Relaxed structures: GaN

Biaxial strain was applied to GaN in the (10-10) plane. Positive strain is tensile. The atoms and the rest of the lattice relaxed, so that the only stress is the imposed one.

GaN (P63mc), relaxed in TM (VASP):
{"group": "P6_3mc", "cell": {"a": 3.194, "c": 5.182}, "sites": [["Ga", "2b", "1/3", "2/3", 0.0001], ["N", "2b", "1/3", "2/3", 0.3767]]}

GaN (P63mc), -2% biaxial strain in the (10-10) plane, relaxed in r2SCAN (VASP):
{"group": "Cmc2_1", "cell": {"a": 3.125, "b": 5.597, "c": 5.09}, "sites": [["Ga", "4a", 0, 0.3346, 0.0015], ["N", "4a", 0, 0.3365, 0.6217]]}

GaN (P63mc), -2% biaxial strain in the (10-10) plane, relaxed in PBEsol (Quantum ESPRESSO):
{"group": "Cmc2_1", "cell": {"a": 3.12, "b": 5.589, "c": 5.083}, "sites": [["Ga", "4a", 0, 0.3344, 0.0015], ["N", "4a", 0, 0.3367, 0.6217]]}

GaN (P63mc), -1% biaxial strain in the (10-10) plane, relaxed in r2SCAN (VASP):
{"group": "Cmc2_1", "cell": {"a": 3.157, "b": 5.559, "c": 5.142}, "sites": [["Ga", "4a", 0, 0.3341, 0.0006], ["N", "4a", 0, 0.3348, 0.6226]]}

GaN (P63mc), -1% biaxial strain in the (10-10) plane, relaxed in PBEsol (Quantum ESPRESSO):
{"group": "Cmc2_1", "cell": {"a": 3.152, "b": 5.551, "c": 5.135}, "sites": [["Ga", "4a", 0, 0.3338, 0.0006], ["N", "4a", 0, 0.335, 0.6226]]}

GaN (P63mc), +1% biaxial strain in the (10-10) plane, relaxed in r2SCAN (VASP):
{"group": "Cmc2_1", "cell": {"a": 3.221, "b": 5.489, "c": 5.246}, "sites": [["Ga", "4a", 0, 0.3327, 0.5006], ["N", "4a", 0, 0.332, 0.8762]]}

GaN (P63mc), +1% biaxial strain in the (10-10) plane, relaxed in PBEsol (Quantum ESPRESSO):
{"group": "Cmc2_1", "cell": {"a": 3.215, "b": 5.479, "c": 5.239}, "sites": [["Ga", "4a", 0, 0.3329, 0.9993], ["N", "4a", 0, 0.3317, 0.6239]]}

GaN (P63mc), +2% biaxial strain in the (10-10) plane, relaxed in r2SCAN (VASP):
{"group": "Cmc2_1", "cell": {"a": 3.252, "b": 5.457, "c": 5.298}, "sites": [["Ga", "4a", 0, 0.3325, 0.501], ["N", "4a", 0, 0.3302, 0.8758]]}

GaN (P63mc), +2% biaxial strain in the (10-10) plane, relaxed in PBEsol (Quantum ESPRESSO):
{"group": "Cmc2_1", "cell": {"a": 3.247, "b": 5.446, "c": 5.291}, "sites": [["Ga", "4a", 0, 0.3325, 0.5012], ["N", "4a", 0, 0.3301, 0.8756]]}

GaN (P63mc), +2% biaxial strain in the (10-10) plane, relaxed in TM (VASP):
{"group": "Cmc2_1", "cell": {"a": 3.255, "b": 5.452, "c": 5.285}, "sites": [["Ga", "4a", 0, 0.3333, 0.9977], ["N", "4a", 0, 0.3292, 0.6255]]}

GaN (P63mc), +2% biaxial strain in the (10-10) plane, other dimensions held, relaxed in r2SCAN (VASP):
{"group": "Cmc2_1", "cell": {"a": 3.252, "b": 5.523, "c": 5.298}, "sites": [["Ga", "4a", 0, 0.3329, 0.5006], ["N", "4a", 0, 0.3315, 0.8762]]}

GaN (P63mc), +2% biaxial strain in the (10-10) plane, other dimensions held, relaxed in PBEsol (Quantum ESPRESSO):
{"group": "Cmc2_1", "cell": {"a": 3.247, "b": 5.514, "c": 5.291}, "sites": [["Ga", "4a", 0, 0.3329, 0.5007], ["N", "4a", 0, 0.3314, 0.8761]]}

GaN (P63mc), +2% biaxial strain in the (10-10) plane, other dimensions held, relaxed in TM (VASP):
{"group": "Cmc2_1", "cell": {"a": 3.255, "b": 5.527, "c": 5.285}, "sites": [["Ga", "4a", 0, 0.3338, 0.9976], ["N", "4a", 0, 0.3307, 0.6256]]}
